Computed properties of TiTa3Co7Cu (P3m1)

The starting structure is that of TaCo2 (P6_3/mmc), with 1/4 of the Ta replaced by Ti and 1/8 of the Co replaced by Cu in one ordered arrangement.

We optimised the atoms and lattice with plane-wave PBEsol in VASP, keeping the symmetry. We then ran r2SCAN (GPAW) and mBEEF (VASP) on the result. For comparison we relaxed it with the machine-learned potential PET-OMat-S.

Computing times, on virtual CPUs of a shared Intel Xeon server
Method | k-points | One run
PBEsol (VASP) | 8×8×4 | not given
r2SCAN (GPAW) | 8×8×4 | 14 min on 8 CPUs
mBEEF (VASP) | 8×8×4 | not given
PET-OMat-S | n/a | under 1 s on 1 CPU
PBEsol+DMFT (w2dynamics) | 8×8×4 | not given
One run is the wall time to compute the 12-atom cell from scratch, at fixed geometry with those k-points, plus any analysis of its bands, orbitals and charges, which differs between methods. DMFT's k-points and times are for primitive cells, which can have fewer atoms, and one run covers its bands and all the iterations of its loop.

mBEEF is a meta-GGA that was fitted to molecules, solids and adsorption together. The density of states is a broadened average over interpolated bands, and can be 20% or more from the value at the Fermi level itself. The spins were started parallel, and another order may lie lower. The k-mesh alone can make changes of about 3% in the density of states, so its trend here is hardly resolved.

The crystal is trigonal (P3m1). Its primitive cell in POSCAR format:
TiTa3Co7Cu
1.0
4.7215 0 0
-2.3607 4.0889 0
0 0 7.589
Ti Co Cu Ta
1 7 1 3
Direct
0.3333 0.6667 0.4339
0.1694 0.3388 0.7516
0.1694 0.8306 0.7516
0.831 0.662 0.2478
0.338 0.169 0.2478
0.6612 0.8306 0.7516
0.831 0.169 0.2478
0 0 0.999
0 0 0.4994
0.6667 0.3333 0.5658
0.6667 0.3333 0.9409
0.3333 0.6667 0.0627

Formation energy (eV/atom): PBEsol gives −0.223, PET-OMat-S gives −0.194
Spin moment per atom (μB): PBEsol gives 0.19, r2SCAN gives 0.72, mBEEF gives 0.63
Volume per atom (Å³): PBEsol gives 12.21, PET-OMat-S gives 12.69
Bulk modulus (GPa): PET-OMat-S gives 199
Density of states within 0.4 eV of E_F (states/eV per atom): PBEsol gives 1.34, r2SCAN gives 1.07, mBEEF gives 0.96

It has no band gap in PBEsol, and the states at the Fermi level are mainly Co d. Dynamical mean-field theory (PBEsol+DMFT in w2dynamics; U = 7.3 eV and J = 0.88 eV on Co d; U = 9.4 eV and J = 0.98 eV on Cu d; U = 3.7 eV and J = 0.57 eV on Ti d) describes the paramagnet at 600 K. Such results depend on U and J. The paramagnet is a Fermi liquid. It has a mass enhancement of 1.4 and no large unscreened d moment.

At 0 K, PET-OMat-S finds it unstable, with imaginary vibration at the zone centre (down to 35i cm⁻¹).